Computed properties of FePt9Cu2 (P4/mmm)

The starting structure is a calculated one from the Alexandria database (agm005838488).

Structure relaxed by PBEsol in the program VASP. Also run on that structure: r2SCAN (VASP). Relaxed separately: the machine-learned potential PET-OMat-S.

Computing times, on virtual CPUs of a shared AMD EPYC server
Method | k-points | One run
PBEsol (VASP) | 8×8×3 | not given
r2SCAN (VASP) | 8×8×3 | not given
PET-OMat-S | n/a | under 1 s on 1 CPU
PBEsol+DMFT (w2dynamics) | 10×10×4 | 18 min on 8 CPUs
One run is the wall time to compute the 12-atom cell from scratch, at fixed geometry with those k-points, plus any analysis of its bands, orbitals and charges, which differs between methods. DMFT's k-points and times are for primitive cells, which can have fewer atoms, and one run covers its bands and all the iterations of its loop.

The density of states is a broadened average over interpolated bands, and can be 20% or more from the value at the Fermi level itself. The spins were started parallel, and another order may lie lower.

Formation energy (eV/atom): PBEsol gives −0.139, PET-OMat-S gives −0.154
Spin moment per atom (μB): PBEsol gives 0.33, r2SCAN gives 0.38
Volume per atom (Å³): PBEsol gives 14.20, PET-OMat-S gives 14.75
Bulk modulus (GPa): PET-OMat-S gives 204
Density of states within 0.4 eV of E_F (states/eV per atom): PBEsol gives 0.90, r2SCAN gives 0.78

It has no band gap in PBEsol, and the states at the Fermi level are mainly Pt d. The force field EAM disagrees on the bulk modulus, giving 267 GPa. Dynamical mean-field theory (PBEsol+DMFT in w2dynamics; U = 6.6 eV and J = 0.82 eV on Fe d) describes the paramagnet at 600 K. Such results depend on U and J. The paramagnet is a bad metal, in which d electrons of Fe scatter too strongly to form quasiparticles, so it has no mass enhancement. It has unscreened d moments of up to 3.0 μB.

At 0 K, PET-OMat-S finds no imaginary vibration in a supercell of 48 atoms.

data_FePt9Cu2
_symmetry_space_group_name_H-M 'P4/mmm'
_symmetry_Int_Tables_number 123
_cell_length_a 3.845
_cell_length_b 3.845
_cell_length_c 11.526
_cell_angle_alpha 90
_cell_angle_beta 90
_cell_angle_gamma 90
loop_
_atom_site_label
_atom_site_fract_x
_atom_site_fract_y
_atom_site_fract_z
Fe1 0 0 0
Cu1 0 0 0.3342
Pt1 0.5 0.5 0
Pt2 0 0.5 0.5
Pt3 0.5 0.5 0.3331
Pt4 0 0.5 0.1655